Relaxed structures: FeCo2

In FeCo2, every Fe atom was replaced by Mn, Ru, Pd or W. Each began in the structure of FeCo2, and the atoms and the lattice relaxed within its symmetry.

WCo2 (P-3m1), spin-polarized, relaxed in PBEsol (VASP):
{"group": "P-3m1", "cell": {"a": 2.636, "c": 6.183}, "sites": [["Co", "2d", "1/3", "2/3", 0.8471], ["W", "1b", 0, 0, 0.5]]}

WCo2 (P-3m1), held on the lattice of FeCo2, relaxed in PBEsol (VASP):
{"group": "P-3m1", "cell": {"a": 2.464, "c": 6.073}, "sites": [["Co", "2d", "1/3", "2/3", 0.8448], ["W", "1b", 0, 0, 0.5]]}
